Relaxed structures: In2GaAlO6

One point defect at a time was put into In2GaAlO6: O vacancy (site 1 of 2); In vacancy (site 1 of 2); Li interstitial. The perfect cell has 40 atoms. Its lattice was held, and the atoms relaxed.

A neutral O vacancy (site 1 of 2) in In2GaAlO6 (R3), 40-atom cell, relaxed in PBE (VASP):
39
Lattice="-5.2648 -3.0396 4.5987 5.2648 -3.0396 4.5987 0 6.0793 4.5987" pbc="T T T"
In -0.024 -0.001 1.763
O 1.548 0.13 3.492
O -0.901 1.235 3.508
O -0.641 -1.36 3.581
In 2.669 -1.572 4.157
In -2.678 -1.519 4.169
In -0.022 3.067 4.204
Al 0.139 0.029 4.718
O 3.199 -3.012 5.791
O -2.036 -2.934 5.791
O -4.237 -1.273 5.799
O 1.003 -1.272 5.77
O 3.6 -0.237 5.777
O 0.591 1.505 5.768
O -1.591 3.263 5.825
O 0.989 4.307 5.815
In -2.458 1.217 6.221
In -0.008 -3.037 6.435
In 2.626 1.567 6.45
Ga 2.628 -1.491 7.186
Ga -0.061 3.057 7.217
Ga -2.69 -1.54 7.253
O -0.574 -4.448 8.144
O 1.521 -2.822 8.125
O -0.943 -1.77 8.103
O 2.04 0.111 8.143
O 4.149 1.736 8.149
O 1.659 2.747 8.133
O -3.257 0.066 8.195
O -1.103 1.71 8.154
O -3.556 2.742 8.175
In 0.005 0.014 8.808
Al -2.642 1.534 9.394
Al -0.018 -3.009 9.456
Al 2.625 1.488 9.471
O 0.604 -1.486 10.394
O -1.599 0.274 10.405
O 1.005 1.272 10.413
Ga 0.077 -0.035 11.785

A neutral In vacancy (site 1 of 2) in In2GaAlO6 (R3), 40-atom cell, spin-polarized, relaxed in PBE (VASP):
{"group": "R3", "cell": {"a": 10.53, "c": 13.796}, "sites": [["Al", "3a", 0, 0, 0.3519], ["Al", "9b", 0.0058, 0.5001, 0.352], ["Ga", "3a", 0, 0, 0.8306], ["Ga", "9b", 0.0002, 0.5, 0.8554], ["In", "3a", 0, 0, 0.1327], ["In", "9b", 0.0024, 0.502, 0.6355], ["In", "9b", 0.0033, 0.5002, 0.1308], ["O", "9b", 0.0018, 0.6945, 0.0863], ["O", "9b", 0.0032, 0.1946, 0.0857], ["O", "9b", 0.008, 0.3104, 0.5913], ["O", "9b", 0.0174, 0.7969, 0.5893], ["O", "9b", 0.0198, 0.8654, 0.2567], ["O", "9b", 0.0258, 0.1704, 0.7574], ["O", "9b", 0.1705, 0.0316, 0.4205], ["O", "9b", 0.1766, 0.1429, 0.9221]]}
